Relaxed structures: Nb3WMo6

Films of Nb3WMo6 were cut with (010) or (100) faces. Each has the bulk's composition, and bare surfaces. Indices refer to the conventional cell of the ordered crystal (P21/m). The in-plane lattice was held at the bulk's, and all atoms relaxed.

Nb3WMo6 (P21/m), relaxed in PBEsol:
{"group": "P2_1/m", "cell": {"a": 7.783, "b": 4.473, "c": 9.521, "beta": 105.97}, "sites": [["Mo", "2e", 0.0523, 0.25, 0.8985], ["Mo", "2e", 0.1541, 0.75, 0.6987], ["Mo", "2e", 0.2539, 0.25, 0.5008], ["Mo", "2e", 0.3513, 0.25, 0.7974], ["Mo", "2e", 0.3547, 0.75, 0.3018], ["Mo", "2e", 0.4529, 0.25, 0.1011], ["Nb", "2e", 0.0506, 0.75, 0.3999], ["Nb", "2e", 0.1516, 0.25, 0.1993], ["Nb", "2e", 0.2517, 0.75, 0.9979], ["W", "2e", 0.4505, 0.75, 0.599]]}

The (010) surface of Nb3WMo6 (P21/m), 9.0 Å film, relaxed in r2SCAN:
40
Lattice="9.5796 -0.0125 0 -2.1387 7.5384 0 0 0 19.7139" pbc="T T F"
Nb 3.721 0.392 6.485
Mo 6.36 1.172 6.543
Nb 9.039 1.874 6.504
Mo 3.176 5.598 6.546
Nb 5.836 6.374 6.493
Mo -1.054 7.125 6.54
Mo 2.158 2.698 6.55
W 4.787 3.387 6.626
Mo 7.433 4.104 6.56
Mo 0.543 4.899 6.632
Mo 8.499 0.382 8.712
Nb 1.598 1.135 8.713
Mo 4.258 1.904 8.733
Mo 6.91 2.627 8.719
Mo 0 3.407 8.727
W 2.662 4.142 8.732
Mo 5.306 4.858 8.733
Nb 7.975 5.637 8.732
Mo 1.073 6.38 8.73
Nb 3.712 7.151 8.71
Nb 3.729 0.375 11.004
Mo 6.368 1.146 10.984
Nb -0.534 1.889 10.982
Mo 2.135 2.668 10.981
W 4.779 3.384 10.982
Mo 7.441 4.118 10.987
Mo 0.531 4.899 10.995
Mo 3.183 5.622 10.98
Nb 5.843 6.391 11.001
Mo -1.058 7.144 11.001
Mo 6.897 2.627 13.082
W 2.654 4.139 13.088
Mo 8.495 0.401 13.174
Nb 1.605 1.152 13.221
Mo 4.265 1.928 13.167
Mo 0.008 3.422 13.154
Mo 5.283 4.828 13.164
Nb -1.599 5.652 13.21
Mo 1.081 6.354 13.171
Nb 3.72 7.134 13.228

The (010) surface of Nb3WMo6 (P21/m), 9.0 Å film, relaxed in PBEsol:
40
Lattice="9.5215 -0.016 0 -2.1286 7.4857 0 0 0 19.7139" pbc="T T F"
Nb 3.697 0.385 6.504
Nb 8.985 1.86 6.528
Nb 5.796 6.326 6.515
Mo 6.325 1.159 6.574
Mo 2.142 2.674 6.579
W 4.759 3.359 6.644
Mo 7.39 4.077 6.585
Mo 3.152 5.561 6.576
Mo -1.054 7.074 6.573
Mo 0.536 4.866 6.651
Mo 8.448 0.375 8.723
Nb 1.588 1.125 8.723
Mo 4.23 1.883 8.742
Mo 6.868 2.606 8.73
Mo -0.004 3.379 8.736
W 2.642 4.113 8.742
Mo 5.275 4.828 8.742
Nb 7.924 5.594 8.743
Mo 1.062 6.339 8.74
Nb 3.688 7.101 8.72
Nb 3.705 0.369 10.994
Mo 6.331 1.13 10.974
Nb -0.531 1.876 10.971
Mo 2.118 2.641 10.972
W 4.751 3.357 10.971
Mo 7.397 4.09 10.978
Mo 0.525 4.864 10.984
Mo 3.163 5.586 10.972
Nb 5.805 6.344 10.991
Mo -1.055 7.094 10.991
Mo 8.447 0.396 13.141
Mo 4.241 1.908 13.138
Mo 6.857 2.604 13.063
Mo 0.003 3.393 13.129
W 2.634 4.11 13.07
Mo 5.251 4.796 13.135
Mo 1.068 6.311 13.14
Nb 1.597 1.144 13.199
Nb -1.592 5.61 13.186
Nb 3.696 7.084 13.21

The (100) surface of Nb3WMo6 (P21/m), 15.0 Å film, relaxed in r2SCAN:
40
Lattice="4.5096 0 0 0 9.5796 0 0 0 27.2075" pbc="T T F"
Nb 3.382 3.86 6.606
Mo 1.127 8.196 6.699
Nb 1.127 1.537 7.27
Mo 3.382 6.365 7.313
Nb 3.382 8.974 7.944
Mo 1.127 4.263 7.977
Mo 3.382 2.171 8.682
Mo 1.127 6.889 8.747
Mo 1.127 0.044 9.432
W 3.382 4.792 9.491
W 1.127 2.682 10.203
Mo 3.382 7.465 10.194
Mo 3.382 0.573 10.957
Mo 1.127 5.304 10.96
Mo 3.382 3.18 11.675
Nb 1.127 8.009 11.706
Mo 1.127 1.087 12.432
Nb 3.382 5.865 12.481
Nb 1.127 3.723 13.223
Mo 3.382 8.539 13.194
Nb 3.382 1.599 13.985
Mo 1.127 6.363 14.014
Nb 1.127 9.037 14.727
Mo 3.382 4.235 14.775
Mo 1.127 2.142 15.533
Nb 3.382 6.892 15.502
Mo 3.382 0.018 16.247
Mo 1.127 4.749 16.251
W 3.382 2.64 17.005
Mo 1.127 7.437 17.014
W 1.127 0.53 17.717
Mo 3.382 5.278 17.775
Mo 1.127 3.151 18.525
Mo 3.382 8.013 18.46
Mo 3.382 1.059 19.23
Nb 1.127 5.928 19.264
Nb 3.382 3.785 19.938
Mo 1.127 8.537 19.894
Mo 3.382 6.705 20.509
Nb 1.127 1.462 20.602

The (100) surface of Nb3WMo6 (P21/m), 15.0 Å film, relaxed in PBEsol:
40
Lattice="4.4734 0 0 0 9.5215 0 0 0 27.2075" pbc="T T F"
Nb 3.355 3.843 6.656
Mo 1.118 8.177 6.752
Nb 1.118 1.525 7.306
Mo 3.355 6.322 7.35
Mo 1.118 4.241 8.016
Nb 3.355 8.927 7.983
Mo 3.355 2.154 8.717
Mo 1.118 6.847 8.783
Mo 1.118 0.038 9.463
W 3.355 4.76 9.52
W 1.118 2.663 10.225
Mo 3.355 7.42 10.22
Mo 3.355 0.57 10.975
Mo 1.118 5.278 10.984
Mo 3.355 3.164 11.697
Nb 1.118 7.963 11.718
Mo 1.118 1.079 12.445
Nb 3.355 5.829 12.49
Nb 1.118 3.702 13.227
Mo 3.355 8.484 13.2
Nb 3.355 1.588 13.98
Mo 1.118 6.327 14.008
Nb 1.118 8.982 14.718
Mo 3.355 4.211 14.763
Mo 1.118 2.125 15.51
Nb 3.355 6.848 15.489
Mo 3.355 0.012 16.223
Mo 1.118 4.719 16.233
W 3.355 2.627 16.982
Mo 1.118 7.391 16.987
W 1.118 0.53 17.688
Mo 3.355 5.252 17.745
Mo 3.355 7.964 18.424
Mo 1.118 3.136 18.491
Mo 3.355 1.049 19.192
Nb 1.118 5.884 19.224
Nb 3.355 3.765 19.901
Mo 1.118 8.489 19.857
Mo 3.355 6.634 20.456
Nb 1.118 1.446 20.552
